Trigonal BeGeBi2 from first principles

This crystal was derived from BeGeAs2 (P3m1; itself made from AlAs by substitution) by replacing As by Bi.

PBEsol: plane-wave DFT (VASP), gave the structure
PET-OMAD-S: machine-learned potential, relaxed for itself

Computing times, on virtual CPUs of a shared server
Method | k-points | One run
PBEsol (VASP) | 11×11×6 | not given
SCAN (GPAW) | 11×11×6 | 4.2 min on 2 CPUs
HSE06 (VASP) | 6×6×3 | not given
PET-OMAD-S | n/a | under 1 s on 1 CPU
One run is the wall time to compute the 4-atom cell from scratch, at fixed geometry with those k-points, plus any analysis of its bands, orbitals and charges, which differs between methods.

The density of states is a broadened average over interpolated bands, and can be 20% or more from the value at the Fermi level itself. The Fermi velocity is from interpolated bands, which at times puts it 10 to 20% too low.

data_BeGeBi2
_symmetry_space_group_name_H-M 'P3m1'
_symmetry_Int_Tables_number 156
_cell_length_a 4.26
_cell_length_b 4.26
_cell_length_c 7.003
_cell_angle_alpha 90
_cell_angle_beta 90
_cell_angle_gamma 120
loop_
_atom_site_label
_atom_site_fract_x
_atom_site_fract_y
_atom_site_fract_z
Be1 0.6667 0.3333 0.5283
Ge1 0.3333 0.6667 0.9765
Bi1 0.3333 0.6667 0.5868
Bi2 0.6667 0.3333 0.1563

Property | Method and value
Formation energy (eV/atom) | PBEsol gives 0.297, PET-OMAD-S gives 0.284
Volume per atom (Å³) | PBEsol gives 27.51, PET-OMAD-S gives 27.65
Bulk modulus (GPa) | PET-OMAD-S gives 45
Density of states at E_F (states/eV per atom) | PBEsol gives 0.19
Mean Fermi velocity (10⁵ m/s) | PBEsol gives 5.2

It has no band gap in PBEsol.

At 0 K, PET-OMAD-S finds no imaginary vibration in a supercell of 16 atoms. In PBEsol it is unstable against its elements.